TaHfPt2Te8 (P2/m)

TaHfPt2Te8 was built from TaSnPt2Se8 (P2/m; itself made from PtSe2 by substitution) by replacing Se by Te, then replacing Sn by Hf.

PBEsol: plane-wave DFT (VASP), gave the structure
PET-MAD-S 1.6: machine-learned potential, relaxed for itself

Computing times, on virtual CPUs of a shared Intel Xeon server
Method | k-points | One run
PBEsol (VASP) | 6×4×5 | 2.3 min on 4 CPUs
PET-MAD-S 1.6 | n/a | under 1 s on 1 CPU
One run is the wall time to compute the 12-atom cell from scratch, at fixed geometry with those k-points, plus any analysis of its bands, orbitals and charges, which differs between methods.

A machine-learned potential finds that this structure, once disturbed, distorts and gains at least 75 meV per atom. The density of states is a broadened average over interpolated bands, and can be 20% or more from the value at the Fermi level itself.

Formation energy (eV/atom): PBEsol gives −0.338, PET-MAD-S 1.6 gives −0.467
Volume per atom (Å³): PBEsol gives 26.73, PET-MAD-S 1.6 gives 29.03
Bulk modulus (GPa): PET-MAD-S 1.6 gives 30
Density of states within 0.4 eV of E_F (states/eV per atom): PBEsol gives 0.59

It has no band gap in PBEsol, and the states at the Fermi level are mainly Ta d and Te p.

At 0 K, PET-MAD-S 1.6 finds it unstable, with imaginary vibration at the zone centre (down to 73i cm⁻¹).

The crystal is monoclinic (P2/m). Its primitive cell in fractional coordinates:
a, b, c = 5.98, 7.856, 6.829 Å; α, β, γ = 90°, 90.43°, 90°
Te 0.7234 0.7565 0.3249
Te 0.2557 0.5 0.1525
Te 0.7538 0 0.8409
Te 0.2766 0.7565 0.6751
Te 0.7234 0.2435 0.3249
Te 0.2462 0 0.1591
Te 0.7443 0.5 0.8475
Te 0.2766 0.2435 0.6751
Hf 0 0.5 0.5
Ta 0 0 0.5
Pt 0 0.7484 0
Pt 0 0.2516 0